Crystal record: K4Co3O5 (P-1)

The starting structure is that of Cs2K2Cd3O5 (P-1), with Cd replaced by Co, and Cs replaced by K.

VASP relaxed the atoms and the lattice in PBE+U, with PBE PAW potentials (O, K_sv, Co), a 520 eV cutoff, Gaussian smearing of 0.05 eV, U = 3.32 eV on Co d and 4×3×3 k-points along the computed cell's own vectors. r2SCAN was run once at that geometry, with no U, from the same starting spins. The spins are collinear and spin–orbit coupling is left out, so no moment has an orbital part. An atom's moment is the part within a sphere round it, so the atoms' moments needn't add up to the cell's. In a test, such moments on V to Ni lay typically 0.2 to 0.4 μB from measured ordered moments. In a test, a search of spin orders like the one below ended with antiparallel spins for three in four known antiferromagnets, and with parallel ones for seven in eight ferromagnets.

Computing times, on virtual CPUs of a shared Intel Xeon server
Method | k-points | Work | Runs | Total CPU time
PBE+U (VASP) | 4×3×3 | 1 cell of 24 atoms, relaxed | 6 | 7.8 h
r2SCAN (VASP) | 4×3×3 | 1 cell of 24 atoms, fixed geometry | 1 | 2.1 h
A total includes any relaxation, mostly from another method's geometry, and further runs for band edges, spin states, other properties or references, whose cells and meshes can differ.

The PBE+U formation energy is against the pure elements, each relaxed by the same method but with no U on Co. It includes the fitted corrections of Wang et al. (2021) that the Materials Project uses: −0.687 eV for each O and −1.638 eV for each Co. In a test on known compounds, such values lay typically 0.05 eV per atom from measured enthalpies, and over 0.18 in one case of ten. It doesn't show whether the crystal is stable against other compounds.

The crystal is triclinic (P-1). Its 24-atom cell in JSON:
{"lattice_angstrom": [[6.1065, 0.1155, -0.0957], [2.8686, 8.551, -0.2461], [2.3565, 2.9698, 7.7222]], "species": ["O", "O", "O", "O", "O", "O", "O", "O", "O", "O", "K", "K", "K", "K", "K", "K", "K", "K", "Co", "Co", "Co", "Co", "Co", "Co"], "fractional": [[0.7881, 0.7328, 0.0091], [0.4196, 0.3391, 0.2704], [0.2119, 0.2672, 0.9909], [0.3635, 0.9972, 0.3821], [0.6365, 0.0028, 0.6179], [0.0924, 0.2401, 0.6505], [0.5804, 0.6609, 0.7296], [0.9076, 0.7599, 0.3495], [0.7719, 0.1136, 0.0344], [0.2281, 0.8864, 0.9656], [0.0719, 0.9163, 0.69], [0.2442, 0.5664, 0.9812], [0.7558, 0.4336, 0.0188], [0.9281, 0.0837, 0.31], [0.0547, 0.5377, 0.6489], [0.6118, 0.2395, 0.7481], [0.3882, 0.7605, 0.2519], [0.9453, 0.4623, 0.3511], [0.6283, 0.8343, 0.5057], [0.1085, 0.1338, 0.8999], [0.4391, 0.1721, 0.1541], [0.8915, 0.8662, 0.1001], [0.3717, 0.1657, 0.4943], [0.5609, 0.8279, 0.8459]]}

Spin moments in μB, in the same order of atoms:
PBE+U: 0.01 −0.11 −0.01 −0.04 0.04 0.00 0.11 0.00 −0.06 0.06 0.00 0.00 0.00 0.00 0.00 0.00 0.00 0.00 2.60 2.60 −2.60 −2.60 −2.60 2.60
r2SCAN: 0.01 −0.16 −0.01 −0.05 0.05 −0.01 0.16 0.01 −0.09 0.09 0.00 0.00 0.00 0.00 0.00 0.00 0.00 0.00 2.52 2.51 −2.52 −2.51 −2.52 2.52

Property | Method and value
Net spin moment of the 24-atom cell | PBE+U gives 0.00 μB, r2SCAN gives 0.00 μB
Formation energy | PBE+U gives −1.375 eV/atom
Volume | PBE+U gives 16.92 Å³ per atom

In PBE+U the state given has antiparallel spins that cancel, and a gap at the computed k-points. Its spins started with sizes of 4 μB on Co. The crystal was first relaxed from a start with parallel spins, and two other patterns of signs were then tried at that geometry. The lower lay 40 meV per atom of Co below the first state, so it was relaxed in its turn and is the one given. The first had parallel spins, with a net moment of 18.00 μB for this cell. An order that wasn't tried may lie lower. The relaxation kept the symmetry of the atoms and their starting spins. Any distortions of under 0.02 Å were then averaged out.